CoNiCu3 (Imm2)

The starting structure is that of Cu (Fm-3m), with 1/5 of the Cu replaced by Ni and 1/5 of the Cu replaced by Co in one ordered arrangement.

Method
We optimised the atoms and lattice with plane-wave r2SCAN in VASP, keeping the symmetry. We then ran SOGGA (VASP) on the result. For comparison we relaxed it with PBEsol (VASP) and the machine-learned potential PET-OMat-S.

Computing times, on virtual CPUs of a shared Intel Xeon server
Method | k-points | One run
r2SCAN (VASP) | 16×16×16 | not given
r2SCAN (GPAW) | 16×16×16 | 1.8 h on 8 CPUs
PBEsol (VASP) | 16×16×16 | not given
SOGGA (VASP) | 16×16×16 | not given
PET-OMat-S | n/a | under 1 s on 1 CPU
PBEsol+DMFT (w2dynamics) | 14×14×14 | not given
One run is the wall time to compute the 5-atom cell from scratch, at fixed geometry with those k-points, plus any analysis of its bands, orbitals and charges, which differs between methods. DMFT's k-points and times are for primitive cells, which can have fewer atoms, and one run covers its bands and all the iterations of its loop.

r2SCAN tends to overstate a metal's moments. SOGGA is a GGA for solids, which keeps the gradient expansion to second order. The density of states is a broadened average over interpolated bands, and can be 20% or more from the value at the Fermi level itself. The spins were started parallel, and another order may lie lower. The k-mesh alone can make changes of about 3% in the density of states, so its trend here is hardly resolved.

Properties
Property | r2SCAN | PBEsol | PET-OMat-S | SOGGA
Formation energy (eV/atom) | 0.100 | 0.107 | 0.102 | n/a
Spin moment per atom (μB) | 0.43 | 0.37 | n/a | 0.39
Volume per atom (Å³) | 11.21 | 10.95 | 11.38 | n/a
Bulk modulus (GPa) | n/a | n/a | 165 | n/a
Density of states at E_F (states/eV per atom) | 0.52 | 0.99 | n/a | 1.02

It has no band gap in r2SCAN, and the states at the Fermi level are mainly Ni d, Co d and Cu d. Dynamical mean-field theory (PBEsol+DMFT in w2dynamics; U = 7.3 eV and J = 0.88 eV on Co d; U = 8.5 eV and J = 0.93 eV on Ni d) describes the paramagnet at 600 K. Such results depend on U and J. The paramagnet is a metal whose quasiparticles are damped, so its mass enhancement is rough. It has a mass enhancement of 3.5 and unscreened d moments of up to 1.2 μB.

Stability
At 0 K, PET-OMat-S finds no imaginary vibration in a supercell of 80 atoms. In r2SCAN it is unstable against its elements.

Structure
Orthorhombic, Imm2 (No. 44), with a = 2.478 Å, b = 3.621 Å, c = 12.492 Å
Co 2a (0, 0, 0.3974)
Ni 2a (0, 0, 0.2021)
Cu 2a (0, 0, 0.0003), 2a (0, 0, 0.7988), 2a (0, 0, 0.6014)